Trigonal Ca2Sc3GaB4O14 from first principles

This crystal was built from CaAl2B2O7 (R-3c) by replacing 25% of the Al by Ga in an ordered pattern, then replacing Al by Sc.

How was it computed?
r2SCAN: meta-GGA DFT (VASP), gave the structure
HSE06: hybrid DFT (VASP), at the r2SCAN geometry
PBEsol: plane-wave DFT (Quantum ESPRESSO), relaxed for itself

Computing times, on virtual CPUs of a shared Intel Xeon server
Method | k-points | One run
r2SCAN (VASP) | 5×5×5 | not given
PBEsol (Quantum ESPRESSO) | 5×5×5 | 6.4 min on 16 CPUs
HSE06 (VASP) | 3×3×3 | not given
One run is the wall time to compute the 24-atom cell from scratch, at fixed geometry with those k-points, plus any analysis of its bands, orbitals and charges, which differs between methods. Semilocal runs correct the energies, forces and stresses of HSE06 (VASP) for a coarse k-mesh, and a single run's time leaves them out.

The HSE06 k-mesh is coarse, which can put its gap about 0.05 eV off.

Where are the atoms?
The crystal is trigonal, R3 (No. 146, hexagonal axes), with a = 5.009 Å, c = 49.908 Å. Its sites are B 3a (0, 0, 0.6389), 3a (0, 0, 0.3647), 3a (0, 0, 0.8619), 3a (0, 0, 0.1359); O 3a (0, 0, 0.7474), 3a (0, 0, 0.2505), 9b (0.3906, 0.0600, 0.1951), 9b (0.2769, 0.2724, 0.1361), 9b (0.0585, 0.3917, 0.3057), 9b (0.0427, 0.6345, 0.0304); Ga 3a (0, 0, 0.7120); Sc 3a (0, 0, 0.2884), 3a (0, 0, 0.7851), 3a (0, 0, 0.2125); Ca 3a (0, 0, 0.4988), 3a (0, 0, 0.0021).

What does the calculation predict?
Property | Method and value
Band gap (eV) | r2SCAN gives 4.95, HSE06 gives 6.08, PBEsol gives 4.48
Formation energy (eV/atom) | r2SCAN gives −3.047, PBEsol gives −2.878
Volume per atom (Å³) | r2SCAN gives 15.06, PBEsol gives 14.84
Harmonic-mean electron mass (m_e) | r2SCAN gives 0.623

In r2SCAN the gap is indirect; the valence edge is mainly O p.

What is known of its stability?
At 0 K, the machine-learned potential SevenNet-0 finds no imaginary vibration at the zone centre.